Pt2TiTeSe5 (Cm)

This crystal was modelled from Pt2PdTe6 (P-31m) by replacing 83.3% of the Te by Se in an ordered pattern, then replacing Pd by Ti.

Our DFT code relaxed the cell in PBEsol, with our DFT code's soft PAW datasets, plane waves to 420 eV, Gaussian smearing of 0.1 eV. A copy was also relaxed with the machine-learned potential MACE-MPA-0 and optPBE-vdW (VASP).

Computing times, on virtual CPUs of a shared AMD EPYC server
Method | k-points | One run
PBEsol (our DFT code) | 5×5×6 | 90 s on 1 CPU
optPBE-vdW (VASP) | 5×5×6 | not given
HSE06 (VASP) | 6×6×6 | not given
MACE-MPA-0 | n/a | under 1 s on 1 CPU
One run is the wall time to compute the 9-atom cell from scratch, at fixed geometry with those k-points, plus any analysis of its bands, orbitals and charges, which differs between methods. HSE06 (VASP) takes its exact exchange from every second k-point along each axis.

optPBE-vdW is a nonlocal van der Waals functional whose exchange was fitted to molecular dimers.

Property | PBEsol | MACE-MPA-0 | optPBE-vdW
Formation energy (eV/atom) | −0.557 | −0.556 | −0.543
Volume per atom (Å³) | 21.31 | 24.67 | 24.36
Bulk modulus (GPa) | 42 | n/a | n/a
Shear modulus (GPa) | 21 | n/a | n/a
Debye temperature from elasticity (K) | 192 | n/a | n/a
Highest TO phonon at Γ (cm⁻¹) | 325 | 254 | n/a

It has no band gap in PBEsol. It has none in HSE06 either. r2SCAN in our DFT code has no result, as its relaxation didn't settle in 14 steps. The hybrid HSE06 in our DFT code has no result, as it relaxes the crystal to another structure.

At 0 K, PBEsol finds no imaginary vibration at the zone centre, though MACE-MPA-0 finds a vibration that is very soft or unstable.

data_Pt2TiTeSe5
_symmetry_space_group_name_H-M 'Cm'
_symmetry_Int_Tables_number 8
_cell_length_a 6.283
_cell_length_b 11.175
_cell_length_c 5.477
_cell_angle_alpha 90
_cell_angle_beta 94.1
_cell_angle_gamma 90
loop_
_atom_site_label
_atom_site_fract_x
_atom_site_fract_y
_atom_site_fract_z
Ti1 0.0654 0 0.9956
Se1 0.3106 0.343 0.7655
Se2 0.1649 0.1763 0.2589
Se3 0.332 0 0.6992
Te1 0.693 0 0.2624
Pt1 0.4793 0.1635 0.9971

Ti has 5 Se at 2.41 to 2.63 and 1 Te at 2.85 Å.